Relaxed structures: AuFeOS

Biaxial strain was applied to AuFeOS in the (0001) plane. Positive strain is tensile. Indices refer to the conventional cell of the ordered crystal (R3m). The atoms and the rest of the lattice relaxed, so that the only stress is the imposed one.

AuFeOS (R3m), -1.2% biaxial strain in the (0001) plane, spin-polarized, relaxed in rev-vdW-DF2 (VASP):
{"group": "R3m", "cell": {"a": 2.83, "c": 25.181}, "sites": [["Au", "3a", 0, 0, 0.49], ["Fe", "3a", 0, 0, 0.0103], ["O", "3a", 0, 0, 0.7167], ["S", "3a", 0, 0, 0.283]]}

AuFeOS (R3m), +1.2% biaxial strain in the (0001) plane, spin-polarized, relaxed in rev-vdW-DF2 (VASP):
{"group": "R3m", "cell": {"a": 2.899, "c": 24.591}, "sites": [["Au", "3a", 0, 0, 0.4906], ["Fe", "3a", 0, 0, 0.0102], ["O", "3a", 0, 0, 0.7161], ["S", "3a", 0, 0, 0.2831]]}

AuFeOS (R3m), +2.4% biaxial strain in the (0001) plane, spin-polarized, relaxed in rev-vdW-DF2 (VASP):
{"group": "R3m", "cell": {"a": 2.933, "c": 24.27}, "sites": [["Au", "3a", 0, 0, 0.4909], ["Fe", "3a", 0, 0, 0.0101], ["O", "3a", 0, 0, 0.7159], ["S", "3a", 0, 0, 0.2831]]}

AuFeOS (R3m), +2.4% biaxial strain in the (0001) plane, other dimensions held, spin-polarized, relaxed in rev-vdW-DF2 (VASP):
{"group": "R3m", "cell": {"a": 2.933, "c": 24.89}, "sites": [["Au", "3a", 0, 0, 0.4905], ["Fe", "3a", 0, 0, 0.0102], ["O", "3a", 0, 0, 0.7149], ["S", "3a", 0, 0, 0.2845]]}
